Relaxed structures: YSc2AlN4

A uniaxial stress strained YSc2AlN4 along [001]. Positive strain is tensile. The atoms and the rest of the lattice relaxed, so that the only stress is the imposed one.

YSc2AlN4 (I4/mmm), -1.2% uniaxial strain along [001], relaxed in PBE (Quantum ESPRESSO):
{"group": "I4/mmm", "cell": {"a": 4.629, "c": 8.726}, "sites": [["Al", "2b", 0, 0, 0.5], ["N", "4c", 0, 0.5, 0], ["N", "4e", 0, 0, 0.2704], ["Sc", "4d", 0, 0.5, 0.25], ["Y", "2a", 0, 0, 0]]}

YSc2AlN4 (I4/mmm), -2.4% uniaxial strain along [001], relaxed in PBE (Quantum ESPRESSO):
{"group": "I4/mmm", "cell": {"a": 4.646, "c": 8.62}, "sites": [["Al", "2b", 0, 0, 0.5], ["N", "4c", 0, 0.5, 0], ["N", "4e", 0, 0, 0.2708], ["Sc", "4d", 0, 0.5, 0.25], ["Y", "2a", 0, 0, 0]]}

YSc2AlN4 (I4/mmm), -3.6% uniaxial strain along [001], relaxed in PBE (Quantum ESPRESSO):
{"group": "I4/mmm", "cell": {"a": 4.664, "c": 8.514}, "sites": [["Al", "2b", 0, 0, 0.5], ["N", "4c", 0, 0.5, 0], ["N", "4e", 0, 0, 0.2711], ["Sc", "4d", 0, 0.5, 0.25], ["Y", "2a", 0, 0, 0]]}

YSc2AlN4 (I4/mmm), -3.6% uniaxial strain along [001], other dimensions held, relaxed in PBE (Quantum ESPRESSO):
{"group": "I4/mmm", "cell": {"a": 4.612, "c": 8.514}, "sites": [["Al", "2b", 0, 0, 0.5], ["N", "4c", 0, 0.5, 0], ["N", "4e", 0, 0, 0.2709], ["Sc", "4d", 0, 0.5, 0.25], ["Y", "2a", 0, 0, 0]]}
